Relaxed structures: BaSnN2

Superlattices of BaSnN2 and SrSnN2 were built with (001) interfaces. Each has n planes of Ba and then n of Sr, and n was varied. Indices refer to the conventional cell of the ordered crystal (I-42d). Each stands free: its atoms and lattice relaxed, so the two kinds of layer share one in-plane lattice. The two pure crystals are given unstrained, in the same structure.

BaSnN2 (I-42d), relaxed in HSE06 (VASP):
{"group": "I-42d", "cell": {"a": 6.088, "c": 7.948}, "sites": [["Ba", "4a", 0, 0, 0], ["N", "8d", 0.1635, 0.25, 0.625], ["Sn", "4b", 0, 0, 0.5]]}

BaSnN2 (I-42d), relaxed in PBEsol (VASP):
{"group": "I-42d", "cell": {"a": 6.115, "c": 7.752}, "sites": [["Ba", "4a", 0, 0, 0], ["N", "8d", 0.1688, 0.25, 0.625], ["Sn", "4b", 0, 0, 0.5]]}

BaSrSn2N4 (I-4), 1 + 1 superlattice, relaxed in HSE06 (VASP):
{"group": "I-4", "cell": {"a": 5.983, "c": 7.933}, "sites": [["Ba", "2d", 0, 0.5, 0.75], ["N", "8g", 0.1724, 0.7424, 0.3825], ["Sn", "2b", 0, 0, 0.5], ["Sn", "2c", 0, 0.5, 0.25], ["Sr", "2a", 0, 0, 0]]}

BaSrSn2N4 (I-4), 1 + 1 superlattice, relaxed in PBEsol (VASP):
{"group": "I-4", "cell": {"a": 6.012, "c": 7.738}, "sites": [["Ba", "2d", 0, 0.5, 0.75], ["N", "8g", 0.1772, 0.742, 0.3833], ["Sn", "2b", 0, 0, 0.5], ["Sn", "2c", 0, 0.5, 0.25], ["Sr", "2a", 0, 0, 0]]}

BaSrSn2N4 (I-4), 1 + 1 superlattice, relaxed in r2SCAN (VASP):
{"group": "I-4", "cell": {"a": 6.032, "c": 7.85}, "sites": [["Ba", "2d", 0, 0.5, 0.75], ["N", "8g", 0.1735, 0.7419, 0.3832], ["Sn", "2b", 0, 0, 0.5], ["Sn", "2c", 0, 0.5, 0.25], ["Sr", "2a", 0, 0, 0]]}

BaSrSn2N4 (P2221), 2 + 2 superlattice, relaxed in PBEsol (VASP):
{"group": "P222_1", "cell": {"a": 6.005, "b": 7.745, "c": 6.012}, "sites": [["Ba", "2d", 0.5, 0.3673, 0.25], ["N", "2a", 0.3188, 0, 0.5], ["N", "2b", 0.1728, 0.5, 0.5], ["N", "4e", 0.2411, 0.2358, 0.9273], ["Sn", "2c", 0, 0.3711, 0.75], ["Sn", "2d", 0.5, 0.121, 0.75], ["Sr", "2c", 0, 0.1125, 0.25]]}

BaSrSn2N4 (P2221), 2 + 2 superlattice, relaxed in r2SCAN (VASP):
{"group": "P222_1", "cell": {"a": 6.025, "b": 7.854, "c": 6.033}, "sites": [["Ba", "2d", 0.5, 0.3668, 0.25], ["N", "2a", 0.3223, 0, 0.5], ["N", "2b", 0.1685, 0.5, 0.5], ["N", "4e", 0.2407, 0.2352, 0.9234], ["Sn", "2c", 0, 0.3708, 0.75], ["Sn", "2d", 0.5, 0.1208, 0.75], ["Sr", "2c", 0, 0.1117, 0.25]]}

SrSnN2 (I-42d), relaxed in HSE06 (VASP):
{"group": "I-42d", "cell": {"a": 5.89, "c": 7.839}, "sites": [["N", "8d", 0.1817, 0.25, 0.625], ["Sn", "4b", 0, 0, 0.5], ["Sr", "4a", 0, 0, 0]]}

SrSnN2 (I-42d), relaxed in PBEsol (VASP):
{"group": "I-42d", "cell": {"a": 5.919, "c": 7.657}, "sites": [["N", "8d", 0.1862, 0.25, 0.625], ["Sn", "4b", 0, 0, 0.5], ["Sr", "4a", 0, 0, 0]]}
